Relaxed structures: KAu4Sn2

In KAu4Sn2, a fraction x of the Sn atoms was replaced by Ge. Every composition used one cell of 14 atoms with 4 of these sites, and the atoms and the lattice relaxed.

KAu4SnGe (Ima2), unstable to distortion according to a learned potential, relaxed in PBE (VASP):
{"group": "Ima2", "cell": {"a": 8.203, "b": 9.006, "c": 8.966}, "sites": [["Au", "8c", 0.0798, 0.1454, 0.8489], ["Au", "8c", 0.085, 0.6595, 0.6494], ["Ge", "4b", 0.25, 0.6352, 0.3637], ["K", "4a", 0, 0, 0.4963], ["Sn", "4b", 0.25, 0.1392, 0.1433]]}
